In3Se3S (R-3m)

In3Se3S was modelled from In3S4 (Fd-3m) by replacing 75% of the S by Se in an ordered pattern.

Method
The geometry is from r2SCAN (500 eV cutoff) under symmetry constraints. Values from PBEsol and the machine-learned potential PET-MAD-S 1.6 follow a separate relaxation.

Computing times, on virtual CPUs of a shared AMD EPYC server
Method | k-points | One run
r2SCAN | 5×5×5 | 1.8 min on 1 CPU
PBEsol | 5×5×5 | 64 s on 1 CPU
PET-MAD-S 1.6 | n/a | under 1 s on 1 CPU
One run is the wall time to compute the 14-atom cell from scratch, at fixed geometry with those k-points, plus any analysis of its bands, orbitals and charges, which differs between methods.

The formation energy's elemental references include the S8 molecule. The density of states is a broadened average over interpolated bands, and can be 20% or more from the value at the Fermi level itself.

Structure
The crystal is trigonal (R-3m). Its primitive cell in extended XYZ format, in Å:
14
Lattice="0 5.7035 5.7035 5.7397 -0.0362 5.7397 5.7035 5.7035 0" pbc="T T T"
Se 10.083 10.033 10.083
Se 4.221 4.181 4.221
Se 4.221 7.186 7.226
Se 10.083 7.027 7.078
Se 7.078 7.027 10.083
Se 7.226 7.186 4.221
S 7.322 4.085 7.322
S 6.982 10.128 6.982
In 8.456 8.655 8.456
In 5.848 5.559 5.848
In 1.43 1.421 1.43
In 1.43 4.273 4.282
In 4.282 4.273 1.43
In 4.3 1.403 4.3

Properties
Formation energy (eV/atom): r2SCAN gives −0.634, PBEsol gives −0.469, PET-MAD-S 1.6 gives −0.642
Volume per atom (Å³): r2SCAN gives 26.76, PBEsol gives 26.31, PET-MAD-S 1.6 gives 26.76
Bulk modulus (GPa): r2SCAN gives 55, PBEsol gives 54, PET-MAD-S 1.6 gives 55
Density of states within 0.4 eV of E_F (states/eV per atom): r2SCAN gives 0.32, PBEsol gives 0.32

It has no band gap in r2SCAN, and the states at the Fermi level are mainly In s and Se p.

Stability
At 0 K, PBEsol finds no imaginary vibration at the zone centre. Its r2SCAN energy of mixing from In3S4 and In3Se4 in the Fd-3m structure is +4 meV/atom.